Relaxed structures: C14H8S2

In C14H8S2, every H atom was replaced by F, Cl or Br. Each began in the structure of C14H8S2, and the atoms and the lattice relaxed within its symmetry.

C14H8S2 (P21/c), relaxed in HSE06+D3 (VASP):
{"group": "P2_1/c", "cell": {"a": 11.754, "b": 5.927, "c": 8.04, "beta": 106.34}, "sites": [["C", "4e", 0.1075, 0.0073, 0.3701], ["C", "4e", 0.1481, 0.6916, 0.9614], ["C", "4e", 0.186, 0.1605, 0.334], ["C", "4e", 0.2677, 0.7404, 0.0172], ["C", "4e", 0.3067, 0.1131, 0.3913], ["C", "4e", 0.349, 0.588, 0.9828], ["C", "4e", 0.4754, 0.5936, 0.0272], ["H", "4e", 0.0134, 0.0433, 0.3278], ["H", "4e", 0.0853, 0.6914, 0.4898], ["H", "4e", 0.155, 0.1856, 0.763], ["H", "4e", 0.2985, 0.6054, 0.5878], ["S", "4e", 0.4194, 0.217, 0.8631]]}

C14H8S2 (P21/c), relaxed in rVV10 (our DFT code):
{"group": "P2_1/c", "cell": {"a": 11.727, "b": 5.871, "c": 7.793, "beta": 105.92}, "sites": [["C", "4e", 0.104, 0.0081, 0.3665], ["C", "4e", 0.1447, 0.6962, 0.9582], ["C", "4e", 0.1836, 0.1657, 0.3306], ["C", "4e", 0.2652, 0.7468, 0.0142], ["C", "4e", 0.3049, 0.1166, 0.3888], ["C", "4e", 0.3475, 0.5903, 0.9803], ["C", "4e", 0.4744, 0.5961, 0.0259], ["H", "4e", 0.0094, 0.0455, 0.3242], ["H", "4e", 0.0811, 0.684, 0.4865], ["H", "4e", 0.1528, 0.1763, 0.7595], ["H", "4e", 0.2961, 0.5947, 0.5843], ["S", "4e", 0.4197, 0.2066, 0.8623]]}

C14H8S2 (P21/c), relaxed in r2SCAN+D3(BJ) (our DFT code):
{"group": "P2_1/c", "cell": {"a": 11.697, "b": 5.864, "c": 7.849, "beta": 106.04}, "sites": [["C", "4e", 0.1054, 0.0065, 0.3688], ["C", "4e", 0.1462, 0.6961, 0.9601], ["C", "4e", 0.1844, 0.163, 0.3325], ["C", "4e", 0.2665, 0.746, 0.0158], ["C", "4e", 0.3054, 0.1146, 0.3899], ["C", "4e", 0.3482, 0.5906, 0.9815], ["C", "4e", 0.4748, 0.5957, 0.0265], ["H", "4e", 0.0111, 0.0434, 0.327], ["H", "4e", 0.0831, 0.6848, 0.4885], ["H", "4e", 0.1535, 0.1802, 0.7618], ["H", "4e", 0.2975, 0.597, 0.5859], ["S", "4e", 0.4192, 0.2107, 0.862]]}

C14H8S2 (P21/c), relaxed in LDA (CP2K):
{"group": "P2_1/c", "cell": {"a": 11.538, "b": 5.735, "c": 7.537, "beta": 105.92}, "sites": [["C", "4e", 0.1017, 0.0107, 0.3655], ["C", "4e", 0.1423, 0.6972, 0.9585], ["C", "4e", 0.1821, 0.1701, 0.3289], ["C", "4e", 0.2637, 0.75, 0.515], ["C", "4e", 0.3043, 0.1194, 0.388], ["C", "4e", 0.3468, 0.5918, 0.9804], ["C", "4e", 0.4743, 0.5983, 0.0262], ["H", "4e", 0.0055, 0.0504, 0.3226], ["H", "4e", 0.0777, 0.6808, 0.4889], ["H", "4e", 0.1512, 0.1671, 0.7559], ["H", "4e", 0.2947, 0.5872, 0.5876], ["S", "4e", 0.4194, 0.2016, 0.8616]]}

C14F8S2 (P21/c), relaxed in rVV10 (our DFT code):
{"group": "P2_1/c", "cell": {"a": 12.368, "b": 6.372, "c": 7.904, "beta": 99.19}, "sites": [["C", "4e", 0.1344, 0.0159, 0.3826], ["C", "4e", 0.1662, 0.6775, 0.9615], ["C", "4e", 0.2132, 0.1644, 0.359], ["C", "4e", 0.2764, 0.7209, 0.0136], ["C", "4e", 0.3239, 0.1208, 0.4116], ["C", "4e", 0.3572, 0.5753, 0.9896], ["C", "4e", 0.474, 0.5885, 0.0252], ["F", "4e", 0.0274, 0.0542, 0.3289], ["F", "4e", 0.0896, 0.6804, 0.4867], ["F", "4e", 0.182, 0.1514, 0.7798], ["F", "4e", 0.3061, 0.5906, 0.5877], ["S", "4e", 0.4346, 0.2195, 0.8809]]}

C14F8S2 (P21/c), relaxed in r2SCAN+D3(BJ) (our DFT code):
{"group": "P2_1/c", "cell": {"a": 12.229, "b": 6.319, "c": 8.084, "beta": 98.36}, "sites": [["C", "4e", 0.1339, 0.0125, 0.3823], ["C", "4e", 0.1651, 0.68, 0.9611], ["C", "4e", 0.2132, 0.1609, 0.358], ["C", "4e", 0.2752, 0.7228, 0.0137], ["C", "4e", 0.3239, 0.1177, 0.4101], ["C", "4e", 0.3566, 0.5771, 0.989], ["C", "4e", 0.4738, 0.5886, 0.0256], ["F", "4e", 0.0277, 0.0494, 0.3298], ["F", "4e", 0.0883, 0.6793, 0.4853], ["F", "4e", 0.1828, 0.1576, 0.7797], ["F", "4e", 0.3036, 0.592, 0.588], ["S", "4e", 0.4351, 0.2234, 0.879]]}

C14F8S2 (P21/c), relaxed in LDA (CP2K) (doubtful: it relaxed to a cell whose proportions differ from the given one's by over 8%):
{"group": "P2_1/c", "cell": {"a": 12.182, "b": 6.334, "c": 7.489, "beta": 98.67}, "sites": [["C", "4e", 0.1333, 0.0173, 0.3844], ["C", "4e", 0.1651, 0.6775, 0.9628], ["C", "4e", 0.2124, 0.1674, 0.3622], ["C", "4e", 0.2758, 0.7219, 0.015], ["C", "4e", 0.3237, 0.123, 0.4153], ["C", "4e", 0.3569, 0.5751, 0.9918], ["C", "4e", 0.474, 0.5895, 0.0255], ["F", "4e", 0.0265, 0.0553, 0.3299], ["F", "4e", 0.0885, 0.6804, 0.4866], ["F", "4e", 0.1809, 0.1484, 0.7838], ["F", "4e", 0.3052, 0.5889, 0.5866], ["S", "4e", 0.4344, 0.2174, 0.8839]]}

C14Cl8S2 (P21/c), relaxed in rVV10 (our DFT code):
{"group": "P2_1/c", "cell": {"a": 12.214, "b": 8.623, "c": 8.101, "beta": 107.41}, "sites": [["C", "4e", 0.1788, 0.5547, 0.1524], ["C", "4e", 0.2236, 0.7045, 0.1396], ["C", "4e", 0.233, 0.077, 0.6123], ["C", "4e", 0.3246, 0.7219, 0.0938], ["C", "4e", 0.3349, 0.059, 0.569], ["C", "4e", 0.3829, 0.5902, 0.061], ["C", "4e", 0.486, 0.5762, 0.0135], ["Cl", "4e", 0.0589, 0.5344, 0.2212], ["Cl", "4e", 0.1514, 0.6345, 0.6802], ["Cl", "4e", 0.1778, 0.2385, 0.1133], ["Cl", "4e", 0.3781, 0.5953, 0.5711], ["S", "4e", 0.4149, 0.2103, 0.5179]]}

C14Cl8S2 (P21/c), relaxed in r2SCAN+D3(BJ) (our DFT code):
{"group": "P2_1/c", "cell": {"a": 12.209, "b": 8.655, "c": 8.176, "beta": 106.82}, "sites": [["C", "4e", 0.1806, 0.5553, 0.1526], ["C", "4e", 0.2255, 0.7037, 0.1401], ["C", "4e", 0.2347, 0.0753, 0.6131], ["C", "4e", 0.3258, 0.7208, 0.0938], ["C", "4e", 0.336, 0.0576, 0.5696], ["C", "4e", 0.3837, 0.5901, 0.0608], ["C", "4e", 0.4862, 0.5758, 0.013], ["Cl", "4e", 0.0612, 0.5357, 0.2195], ["Cl", "4e", 0.1547, 0.6372, 0.6815], ["Cl", "4e", 0.1802, 0.2428, 0.1158], ["Cl", "4e", 0.3789, 0.599, 0.5714], ["S", "4e", 0.4154, 0.2073, 0.5198]]}

C14Cl8S2 (P21/c), relaxed in LDA (CP2K):
{"group": "P2_1/c", "cell": {"a": 12.058, "b": 8.445, "c": 7.888, "beta": 108.32}, "sites": [["C", "4e", 0.1785, 0.5539, 0.1525], ["C", "4e", 0.224, 0.7058, 0.142], ["C", "4e", 0.2324, 0.079, 0.61], ["C", "4e", 0.3253, 0.724, 0.0964], ["C", "4e", 0.3348, 0.0602, 0.5676], ["C", "4e", 0.3834, 0.5909, 0.0623], ["C", "4e", 0.4865, 0.5773, 0.0147], ["Cl", "4e", 0.0593, 0.5329, 0.2211], ["Cl", "4e", 0.153, 0.6329, 0.686], ["Cl", "4e", 0.1767, 0.2354, 0.1074], ["Cl", "4e", 0.3788, 0.5922, 0.5749], ["S", "4e", 0.4139, 0.2122, 0.5143]]}
